Computed properties of La4Ru4SnGeSi2 (I4mm)

La4Ru4SnGeSi2 was modelled from La2Ru2GeSi (P4mm) by replacing 50% of the Ge by Sn in an ordered pattern.

How was it computed?
r2SCAN: meta-GGA DFT, gave the structure
HSE06: hybrid DFT, relaxed for itself
PBEsol: plane-wave DFT, relaxed for itself

Computing times, on virtual CPUs of a shared AMD EPYC server
Method | k-points | One run
r2SCAN | 6×6×6 | 2.2 min on 1 CPU
PBEsol | 6×6×6 | 78 s on 1 CPU
r2SCAN+SOC | 6×6×6 | 1.8 min on 4 CPUs
HSE12 | 6×6×6 | 82 s on 12 CPUs
HSE06 | 6×6×6 | 68 s on 12 CPUs
One run is the wall time to compute the 12-atom cell from scratch, at fixed geometry with those k-points, plus any analysis of its bands, orbitals and charges, which differs between methods.

HSE06 tends to make a metal's bands too wide and its moments too large, so a GGA is often nearer to measurement. The density of states is a broadened average over interpolated bands, and can be 20% or more from the value at the Fermi level itself.

Where are the atoms?
The crystal is tetragonal (I4mm). Its primitive cell in extended XYZ format, in Å:
12
Lattice="-4.358 4.358 0 -4.358 -4.358 0 4.358 0 7.1607" pbc="T T T"
Si -2.179 -2.179 6.089
Si -2.179 2.179 6.089
Sn 0 0 3.507
Ge -4.358 0 3.656
Ru 2.213 0 4.989
Ru -2.213 0 4.989
Ru 0 2.213 4.989
Ru 0 -2.213 4.989
La -4.358 0 7.112
La 0 0 7.11
La -2.179 -2.179 2.691
La -2.179 2.179 2.691

What does the calculation predict?
Formation energy (eV/atom): r2SCAN gives −0.736, HSE06 gives −0.823, PBEsol gives −0.683
Volume per atom (Å³): r2SCAN gives 22.67, HSE06 gives 22.55, PBEsol gives 21.83
Bulk modulus (GPa): r2SCAN gives 71, HSE06 gives 71, PBEsol gives 78
Density of states within 0.4 eV of E_F (states/eV per atom): r2SCAN gives 0.68, HSE06 gives 0.58, PBEsol gives 0.72

It has no band gap in r2SCAN, and the states at the Fermi level are mainly La d and Ru d. It has none in HSE12 or HSE06 either.

What is known of its stability?
At 0 K, PBEsol finds no imaginary vibration at the zone centre. Its r2SCAN energy of mixing from La2Ru2GeSi and La2Ru2SnSi in the P4mm structure is +8 meV/atom.